Relaxed structures: SrTiO3

Biaxial strain was applied to SrTiO3 in the (001) plane. Positive strain is tensile. The atoms and the rest of the lattice relaxed, so that the only stress is the imposed one.

SrTiO3 (I4/mcm), -1.2% biaxial strain in the (001) plane, relaxed in PBE (VASP):
{"group": "I4/mcm", "cell": {"a": 5.497, "c": 7.971}, "sites": [["O", "4a", 0, 0, 0.25], ["O", "8h", 0.2221, 0.2779, 0], ["Sr", "4b", 0, 0.5, 0.25], ["Ti", "4c", 0, 0, 0]]}

SrTiO3 (I4/mcm), -2.4% biaxial strain in the (001) plane, relaxed in PBE (VASP):
{"group": "I4/mcm", "cell": {"a": 5.43, "c": 8.048}, "sites": [["O", "4a", 0, 0, 0.25], ["O", "8h", 0.2153, 0.2847, 0], ["Sr", "4b", 0, 0.5, 0.25], ["Ti", "4c", 0, 0, 0]]}

SrTiO3 (I4/mcm), -3.6% biaxial strain in the (001) plane, relaxed in PBE (VASP):
{"group": "I4/mcm", "cell": {"a": 5.363, "c": 8.134}, "sites": [["O", "4a", 0, 0, 0.25], ["O", "8h", 0.2089, 0.2911, 0], ["Sr", "4b", 0, 0.5, 0.25], ["Ti", "4c", 0, 0, 0]]}

SrTiO3 (I4/mcm), -3.6% biaxial strain in the (001) plane, other dimensions held, relaxed in PBE (VASP):
{"group": "I4/mcm", "cell": {"a": 5.363, "c": 7.9}, "sites": [["O", "4a", 0, 0, 0.25], ["O", "8h", 0.2129, 0.2871, 0], ["Sr", "4b", 0, 0.5, 0.25], ["Ti", "4c", 0, 0, 0]]}
